Crystal record: LaLu2NbO7 (Cmcm)

This crystal was modelled from La3NbO7 (Cmcm) by replacing 66.7% of the La by Y in an ordered pattern, then replacing Y by Lu.

How was it computed?
The geometry is from PBE (VASP, 520 eV cutoff) under symmetry constraints. Single-point runs followed with the hybrid HSE06@PBE (GPAW). Values from the machine-learned potential MACE-MPA-0 follow a separate relaxation.

Computing times, on virtual CPUs of a shared server
Method | k-points | One run
PBE (VASP) | 6×6×5 | not given
HSE06@PBE (GPAW) | 3×3×3 | 19 min on 8 CPUs
MACE-MPA-0 | n/a | under 1 s on 1 CPU
One run is the wall time to compute the 22-atom cell from scratch, at fixed geometry with those k-points, plus any analysis of its bands, orbitals and charges, which differs between methods.

PBE (VASP): With the Lu_3 pseudopotential, Lu's bonds to O and F come out up to about 1% shorter than in all-electron runs with the same functional, and volumes up to 4% smaller.

Where are the atoms?
The crystal is orthorhombic (Cmcm). Its primitive cell in POSCAR format:
LaLu2NbO7
1.0
5.261 -3.7033 0
5.261 3.7033 0
0 0 7.5341
O Nb Lu La
14 2 4 2
Direct
0.4186 0.5814 0.75
0.5814 0.4186 0.25
0.8738 0.8354 0.75
0.1262 0.1646 0.25
0.1646 0.1262 0.75
0.8354 0.8738 0.25
0.8219 0.4415 0.9642
0.1781 0.5585 0.4642
0.5585 0.1781 0.9642
0.4415 0.8219 0.4642
0.8219 0.4415 0.5358
0.1781 0.5585 0.0358
0.4415 0.8219 0.0358
0.5585 0.1781 0.5358
0.5 0.5 0
0.5 0.5 0.5
0.5135 0.9531 0.75
0.4865 0.0469 0.25
0.9531 0.5135 0.25
0.0469 0.4865 0.75
0 0 0.5
0 0 0

What is known of its stability?
At 0 K, MACE-MPA-0 finds it unstable, with imaginary vibration at the zone centre (down to 89i cm⁻¹).

What does the calculation predict?
Method | Band gap (eV) | Formation energy (eV/atom) | Volume per atom (Å³)
PBE | 3.00 | −3.406 | 13.34
HSE06@PBE | 5.03 | n/a | n/a
MACE-MPA-0 | n/a | −3.511 | 13.53

In PBE the gap is nearly direct; the valence edge is mainly O p; the conduction edge is mainly Nb d.